Relaxed structures: Cs2PdH4

A uniaxial stress strained Cs2PdH4 along [001]. Positive strain is tensile. The atoms and the rest of the lattice relaxed, so that the only stress is the imposed one.

Cs2PdH4 (P42/mnm), relaxed in PBEsol (our DFT code):
{"group": "P4_2/mnm", "cell": {"a": 6.104, "c": 8.775}, "sites": [["Cs", "4d", 0, 0.5, 0.25], ["H", "4e", 0, 0, 0.1876], ["H", "4f", 0.1909, 0.1909, 0], ["Pd", "2a", 0, 0, 0]]}

Cs2PdH4 (P42/mnm), relaxed in optPBE-vdW (VASP):
{"group": "P4_2/mnm", "cell": {"a": 6.218, "c": 8.914}, "sites": [["Cs", "4d", 0, 0.5, 0.25], ["H", "4e", 0, 0, 0.1876], ["H", "4f", 0.1903, 0.1903, 0], ["Pd", "2a", 0, 0, 0]]}

Cs2PdH4 (P42/mnm), relaxed in LDA (Quantum ESPRESSO):
{"group": "P4_2/mnm", "cell": {"a": 5.984, "c": 8.504}, "sites": [["Cs", "4d", 0, 0.5, 0.25], ["H", "4e", 0, 0, 0.1929], ["H", "4f", 0.194, 0.194, 0], ["Pd", "2a", 0, 0, 0]]}

Cs2PdH4 (P42/mnm), relaxed in r2SCAN+D3(BJ)-ATM (our DFT code):
{"group": "P4_2/mnm", "cell": {"a": 6.161, "c": 8.815}, "sites": [["Cs", "4d", 0, 0.5, 0.25], ["H", "4e", 0, 0, 0.1868], ["H", "4f", 0.1892, 0.1892, 0], ["Pd", "2a", 0, 0, 0]]}

Cs2PdH4 (P42/mnm), relaxed in optB88-vdW (CP2K):
{"group": "P4_2/mnm", "cell": {"a": 6.167, "c": 8.655}, "sites": [["Cs", "4d", 0, 0.5, 0.25], ["H", "4e", 0, 0, 0.1908], ["H", "4f", 0.1894, 0.1894, 0], ["Pd", "2a", 0, 0, 0]]}

Cs2PdH4 (P42/mnm), +1.2% uniaxial strain along [001], relaxed in r2SCAN (our DFT code):
{"group": "P4_2/mnm", "cell": {"a": 6.182, "c": 9.03}, "sites": [["Cs", "4d", 0, 0.5, 0.25], ["H", "4e", 0, 0, 0.1825], ["H", "4f", 0.1887, 0.1887, 0], ["Pd", "2a", 0, 0, 0]]}

Cs2PdH4 (P42/mnm), +1.2% uniaxial strain along [001], relaxed in PBEsol (our DFT code):
{"group": "P4_2/mnm", "cell": {"a": 6.086, "c": 8.881}, "sites": [["Cs", "4d", 0, 0.5, 0.25], ["H", "4e", 0, 0, 0.1854], ["H", "4f", 0.1915, 0.1915, 0], ["Pd", "2a", 0, 0, 0]]}

Cs2PdH4 (P42/mnm), +1.2% uniaxial strain along [001], relaxed in optPBE-vdW (VASP):
{"group": "P4_2/mnm", "cell": {"a": 6.197, "c": 9.022}, "sites": [["Cs", "4d", 0, 0.5, 0.25], ["H", "4e", 0, 0, 0.1853], ["H", "4f", 0.191, 0.191, 0], ["Pd", "2a", 0, 0, 0]]}

Cs2PdH4 (P42/mnm), +1.2% uniaxial strain along [001], relaxed in LDA (Quantum ESPRESSO):
{"group": "P4_2/mnm", "cell": {"a": 5.963, "c": 8.61}, "sites": [["Cs", "4d", 0, 0.5, 0.25], ["H", "4e", 0, 0, 0.1905], ["H", "4f", 0.1948, 0.1948, 0], ["Pd", "2a", 0, 0, 0]]}

Cs2PdH4 (P42/mnm), +1.2% uniaxial strain along [001], relaxed in optB88-vdW (CP2K):
{"group": "P4_2/mnm", "cell": {"a": 6.145, "c": 8.764}, "sites": [["Cs", "4d", 0, 0.5, 0.25], ["H", "4e", 0, 0, 0.1884], ["H", "4f", 0.1902, 0.1902, 0], ["Pd", "2a", 0, 0, 0]]}

Cs2PdH4 (P42/mnm), +2.4% uniaxial strain along [001], relaxed in r2SCAN (our DFT code):
{"group": "P4_2/mnm", "cell": {"a": 6.162, "c": 9.137}, "sites": [["Cs", "4d", 0, 0.5, 0.25], ["H", "4e", 0, 0, 0.1803], ["H", "4f", 0.1894, 0.1894, 0], ["Pd", "2a", 0, 0, 0]]}

Cs2PdH4 (P42/mnm), +2.4% uniaxial strain along [001], relaxed in PBEsol (our DFT code):
{"group": "P4_2/mnm", "cell": {"a": 6.067, "c": 8.986}, "sites": [["Cs", "4d", 0, 0.5, 0.25], ["H", "4e", 0, 0, 0.1832], ["H", "4f", 0.1922, 0.1922, 0], ["Pd", "2a", 0, 0, 0]]}

Cs2PdH4 (P42/mnm), +2.4% uniaxial strain along [001], relaxed in optPBE-vdW (VASP):
{"group": "P4_2/mnm", "cell": {"a": 6.178, "c": 9.129}, "sites": [["Cs", "4d", 0, 0.5, 0.25], ["H", "4e", 0, 0, 0.1831], ["H", "4f", 0.1917, 0.1917, 0], ["Pd", "2a", 0, 0, 0]]}

Cs2PdH4 (P42/mnm), +2.4% uniaxial strain along [001], relaxed in LDA (Quantum ESPRESSO):
{"group": "P4_2/mnm", "cell": {"a": 5.943, "c": 8.712}, "sites": [["Cs", "4d", 0, 0.5, 0.25], ["H", "4e", 0, 0, 0.1883], ["H", "4f", 0.1955, 0.1955, 0], ["Pd", "2a", 0, 0, 0]]}

Cs2PdH4 (P42/mnm), +2.4% uniaxial strain along [001], relaxed in optB88-vdW (CP2K):
{"group": "P4_2/mnm", "cell": {"a": 6.124, "c": 8.868}, "sites": [["Cs", "4d", 0, 0.5, 0.25], ["H", "4e", 0, 0, 0.1862], ["H", "4f", 0.1909, 0.1909, 0], ["Pd", "2a", 0, 0, 0]]}

Cs2PdH4 (P42/mnm), +3.6% uniaxial strain along [001], relaxed in r2SCAN (our DFT code):
{"group": "P4_2/mnm", "cell": {"a": 6.143, "c": 9.244}, "sites": [["Cs", "4d", 0, 0.5, 0.25], ["H", "4e", 0, 0, 0.1782], ["H", "4f", 0.19, 0.19, 0], ["Pd", "2a", 0, 0, 0]]}

Cs2PdH4 (P42/mnm), +3.6% uniaxial strain along [001], relaxed in PBEsol (our DFT code):
{"group": "P4_2/mnm", "cell": {"a": 6.049, "c": 9.091}, "sites": [["Cs", "4d", 0, 0.5, 0.25], ["H", "4e", 0, 0, 0.1811], ["H", "4f", 0.1928, 0.1928, 0], ["Pd", "2a", 0, 0, 0]]}

Cs2PdH4 (P42/mnm), +3.6% uniaxial strain along [001], relaxed in optPBE-vdW (VASP):
{"group": "P4_2/mnm", "cell": {"a": 6.158, "c": 9.236}, "sites": [["Cs", "4d", 0, 0.5, 0.25], ["H", "4e", 0, 0, 0.181], ["H", "4f", 0.1924, 0.1924, 0], ["Pd", "2a", 0, 0, 0]]}

Cs2PdH4 (P42/mnm), +3.6% uniaxial strain along [001], relaxed in LDA (Quantum ESPRESSO):
{"group": "P4_2/mnm", "cell": {"a": 5.923, "c": 8.814}, "sites": [["Cs", "4d", 0, 0.5, 0.25], ["H", "4e", 0, 0, 0.1861], ["H", "4f", 0.1962, 0.1962, 0], ["Pd", "2a", 0, 0, 0]]}

Cs2PdH4 (P42/mnm), +3.6% uniaxial strain along [001], relaxed in r2SCAN+D3(BJ)-ATM (our DFT code):
{"group": "P4_2/mnm", "cell": {"a": 6.1, "c": 9.135}, "sites": [["Cs", "4d", 0, 0.5, 0.25], ["H", "4e", 0, 0, 0.1802], ["H", "4f", 0.1912, 0.1912, 0], ["Pd", "2a", 0, 0, 0]]}

Cs2PdH4 (P42/mnm), +3.6% uniaxial strain along [001], relaxed in optB88-vdW (CP2K):
{"group": "P4_2/mnm", "cell": {"a": 6.103, "c": 8.972}, "sites": [["Cs", "4d", 0, 0.5, 0.25], ["H", "4e", 0, 0, 0.184], ["H", "4f", 0.1916, 0.1916, 0], ["Pd", "2a", 0, 0, 0]]}

Cs2PdH4 (P42/mnm), +3.6% uniaxial strain along [001], other dimensions held, relaxed in r2SCAN (our DFT code):
{"group": "P4_2/mnm", "cell": {"a": 6.202, "c": 9.244}, "sites": [["Cs", "4d", 0, 0.5, 0.25], ["H", "4e", 0, 0, 0.1784], ["H", "4f", 0.1883, 0.1883, 0], ["Pd", "2a", 0, 0, 0]]}

Cs2PdH4 (P42/mnm), +3.6% uniaxial strain along [001], other dimensions held, relaxed in PBEsol (our DFT code):
{"group": "P4_2/mnm", "cell": {"a": 6.104, "c": 9.091}, "sites": [["Cs", "4d", 0, 0.5, 0.25], ["H", "4e", 0, 0, 0.1812], ["H", "4f", 0.1911, 0.1911, 0], ["Pd", "2a", 0, 0, 0]]}

Cs2PdH4 (P42/mnm), +3.6% uniaxial strain along [001], other dimensions held, relaxed in optPBE-vdW (VASP):
{"group": "P4_2/mnm", "cell": {"a": 6.218, "c": 9.236}, "sites": [["Cs", "4d", 0, 0.5, 0.25], ["H", "4e", 0, 0, 0.1811], ["H", "4f", 0.1906, 0.1906, 0], ["Pd", "2a", 0, 0, 0]]}

Cs2PdH4 (P42/mnm), +3.6% uniaxial strain along [001], other dimensions held, relaxed in LDA (Quantum ESPRESSO):
{"group": "P4_2/mnm", "cell": {"a": 5.983, "c": 8.814}, "sites": [["Cs", "4d", 0, 0.5, 0.25], ["H", "4e", 0, 0, 0.1862], ["H", "4f", 0.1943, 0.1943, 0], ["Pd", "2a", 0, 0, 0]]}

Cs2PdH4 (P42/mnm), +3.6% uniaxial strain along [001], other dimensions held, relaxed in optB88-vdW (CP2K):
{"group": "P4_2/mnm", "cell": {"a": 6.166, "c": 8.972}, "sites": [["Cs", "4d", 0, 0.5, 0.25], ["H", "4e", 0, 0, 0.1841], ["H", "4f", 0.1897, 0.1897, 0], ["Pd", "2a", 0, 0, 0]]}
